Trigonal Na2PdNiH6 from first principles

This crystal was derived from K2PdNiH6 (P-3m1) by replacing K by Na.

r2SCAN: meta-GGA DFT (our DFT code), gave the structure
PBEsol: plane-wave DFT (our DFT code), relaxed for itself
RPA@r2SCAN: random-phase approximation (VASP), at the r2SCAN geometry

Computing times, on virtual CPUs of a shared AMD EPYC server
Method | k-points | One run
r2SCAN (our DFT code) | 7×7×7 | 28 s on 1 CPU
r2SCAN (VASP) | 7×7×7 | not given
PBEsol (our DFT code) | 7×7×7 | 20 s on 1 CPU
OFR2 (VASP) | 7×7×7 | not given
TPSS (VASP) | 7×7×7 | not given
HSE06 (our DFT code) | 7×7×7 | 46 s on 4 CPUs
RPA@r2SCAN (VASP) | n/a | not given
One run is the wall time to compute the 10-atom cell from scratch, at fixed geometry with those k-points, plus any analysis of its bands, orbitals and charges, which differs between methods. The RPA's time for a cell covers about twenty starts of its program, on the primitive cell and several k-meshes, which count as one run.

The properties listed below are for a state with no moment on Ni. The RPA's numerical error is about 5 meV per atom in a crystal with a clear gap and 15 in one without, or at times three times that, so it doesn't resolve smaller differences. Its formation energies count from magnetic elements whose own energies can be 0.1 to 0.2 eV per atom off. The density of states is a broadened average over interpolated bands, and can be 20% or more from the value at the Fermi level itself.

{"space_group": "P-3m1 (No. 164)", "abc_angstrom": [4.973, 4.973, 4.942], "angles": [90, 90, 120], "sites": [["H", "6i", 0.2798, 0.1399, 0.2085], ["Na", "2d", 0.3333, 0.6667, 0.2164], ["Ni", "1a", 0, 0, 0], ["Pd", "1b", 0, 0, 0.5]]}

Property | r2SCAN | PBEsol | RPA@r2SCAN
Formation energy (eV/atom) | −0.209 | −0.222 | −0.104
Volume per atom (Å³) | 10.58 | 10.50 | n/a
Bulk modulus (GPa) | 37 | 38 | n/a
Density of states at E_F (states/eV per atom) | 0.12 | 0.13 | n/a
Shear modulus (GPa) | 15 | 17 | n/a
Highest phonon at Γ (cm⁻¹) | n/a | 1517 | n/a

It has no band gap in r2SCAN.

At 0 K, PBEsol finds no imaginary vibration at the zone centre, though the hybrid HSE06 in our DFT code finds a vibration that is very soft or unstable.